Relaxed structures: ZrGaAl2

One point defect at a time was put into ZrGaAl2: Al vacancy; Zr vacancy; Zr interstitial. The perfect cell has 32 atoms. Its lattice was held, and the atoms relaxed.

A neutral Al vacancy in ZrGaAl2 (P4/mmm), 32-atom cell, relaxed in r2SCAN (VASP):
{"group": "Fmmm", "cell": {"a": 8.18, "b": 16.278, "c": 16.278}, "sites": [["Al", "4a", 0, 0, 0], ["Al", "8c", 0, 0.25, 0.25], ["Al", "8h", 0, 0.2463, 0], ["Al", "8i", 0, 0, 0.2521], ["Al", "16m", 0, 0.1227, 0.3789], ["Al", "16m", 0, 0.1247, 0.1247], ["Ga", "16k", 0.25, 0.1251, 0.25], ["Ga", "16o", 0.2437, 0.1219, 0.5], ["Zr", "16j", 0.25, 0.25, 0.1248], ["Zr", "16n", 0.2463, 0, 0.1261]]}

A neutral Al vacancy in ZrGaAl2 (P4/mmm), 32-atom cell, relaxed in PBEsol (GPAW):
{"group": "Fmmm", "cell": {"a": 8.189, "b": 16.213, "c": 16.213}, "sites": [["Al", "4a", 0, 0, 0], ["Al", "8c", 0, 0.25, 0.25], ["Al", "8h", 0, 0.2465, 0], ["Al", "8i", 0, 0, 0.2522], ["Al", "16m", 0, 0.1223, 0.3791], ["Al", "16m", 0, 0.1248, 0.1246], ["Ga", "16k", 0.25, 0.1253, 0.25], ["Ga", "16o", 0.2429, 0.1214, 0.5], ["Zr", "16j", 0.25, 0.25, 0.1247], ["Zr", "16n", 0.2458, 0, 0.1264]]}

A neutral Zr vacancy in ZrGaAl2 (P4/mmm), 32-atom cell, relaxed in r2SCAN (VASP):
{"group": "I4/mmm", "cell": {"a": 11.51, "c": 8.18}, "sites": [["Al", "16k", 0.126, 0.374, 0.25], ["Al", "16m", 0.1212, 0.1212, 0.2392], ["Ga", "8i", 0, 0.2418, 0], ["Ga", "8j", 0, 0.2486, 0.5], ["Zr", "2b", 0, 0, 0.5], ["Zr", "4c", 0, 0.5, 0], ["Zr", "8h", 0.2481, 0.2481, 0.5]]}

A neutral Zr vacancy in ZrGaAl2 (P4/mmm), 32-atom cell, relaxed in PBEsol (GPAW):
{"group": "I4/mmm", "cell": {"a": 11.464, "c": 8.189}, "sites": [["Al", "16k", 0.126, 0.374, 0.25], ["Al", "16m", 0.1215, 0.1215, 0.2401], ["Ga", "8i", 0, 0.2424, 0], ["Ga", "8j", 0, 0.2485, 0.5], ["Zr", "2b", 0, 0, 0.5], ["Zr", "4c", 0, 0.5, 0], ["Zr", "8h", 0.2483, 0.2483, 0.5]]}

A neutral Zr interstitial in ZrGaAl2 (P4/mmm), 32-atom cell, relaxed in r2SCAN (VASP):
{"group": "I4/mmm", "cell": {"a": 11.51, "c": 8.18}, "sites": [["Al", "16k", 0.1229, 0.3771, 0.25], ["Al", "16m", 0.1388, 0.1388, 0.2327], ["Ga", "4c", 0, 0.5, 0], ["Ga", "4e", 0, 0, 0.3587], ["Ga", "8h", 0.2445, 0.2445, 0.5], ["Zr", "2a", 0, 0, 0], ["Zr", "8i", 0, 0.2623, 0], ["Zr", "8j", 0, 0.2416, 0.5]]}

A neutral Zr interstitial in ZrGaAl2 (P4/mmm), 32-atom cell, relaxed in PBEsol (GPAW):
{"group": "I4/mmm", "cell": {"a": 11.464, "c": 8.189}, "sites": [["Al", "16k", 0.1227, 0.3773, 0.25], ["Al", "16m", 0.1388, 0.1388, 0.2315], ["Ga", "4c", 0, 0.5, 0], ["Ga", "4e", 0, 0, 0.359], ["Ga", "8h", 0.244, 0.244, 0.5], ["Zr", "2a", 0, 0, 0], ["Zr", "8i", 0, 0.2625, 0], ["Zr", "8j", 0, 0.2417, 0.5]]}
